Monoclinic KTlLi4Nb2S8 from first principles

This crystal was built from KCu2NbS4 (Ama2) by replacing 50% of the K by Tl in an ordered pattern, then replacing Cu by Li.

How was it computed?
PBEsol: plane-wave DFT, gave the structure
HSE06: hybrid DFT, relaxed for itself
PET-MAD-S 1.6: machine-learned potential, relaxed for itself

Computing times, on virtual CPUs of a shared AMD EPYC server
Method | k-points | One run
PBEsol | 4×5×5 | 2.5 min on 1 CPU
PBE0 | 2×3×3 | 2.1 min on 2 CPUs
HSE06 | 2×3×3 | 2 min on 2 CPUs
PET-MAD-S 1.6 | n/a | under 1 s on 1 CPU
One run is the wall time to compute the 16-atom cell from scratch, at fixed geometry with those k-points, plus any analysis of its bands, orbitals and charges, which differs between methods. Semilocal runs correct the energies, forces and stresses of PBE0 and HSE06 for a coarse k-mesh, and a single run's time leaves them out.

Spin-orbit coupling is left out of the properties listed below, though the crystal holds Tl. The formation energy's elemental references include the S8 molecule. The HSE06 k-mesh is coarse, which can put its gap about 0.05 eV off.

Where are the atoms?
Monoclinic, Pm (No. 6), with a = 5.941 Å, b = 7.512 Å, c = 9.740 Å, β = 102.8°
S 1a (0.816, 0, 0.576), 1b (0.148, 1/2, 0.418), 1a (0.012, 0, 0.958), 1b (0.041, 1/2, 0.031), 2c (0.545, 0.256, 0.229), 2c (0.362, 0.244, 0.758)
Tl 1a (0.321, 0, 0.404)
K 1b (0.854, 1/2, 0.658)
Li 2c (0.283, 0.248, 0.996), 1a (0.645, 0, 0.785), 1b (0.816, 1/2, 0.215)
Nb 1a (0.134, 0, 0.753), 1b (0.320, 1/2, 0.235)

What does the calculation predict?
Method | Band gap (eV) | Formation energy (eV/atom) | Volume per atom (Å³) | Harmonic-mean electron mass (m_e)
PBEsol | 2.28 | −1.054 | 26.49 | n/a
HSE06 | 3.42 | −1.192 | 29.38 | 1.656
PET-MAD-S 1.6 | n/a | −1.265 | 27.40 | n/a

In PBEsol the gap is nearly direct; the valence edge is mainly S p; the conduction edge is mainly Nb d and S p. r2SCAN in a DFT program has no result, as its relaxation didn't settle in 14 steps.

What is known of its stability?
At 0 K, PBEsol finds it unstable, with imaginary vibration at the zone centre (down to 26i cm⁻¹).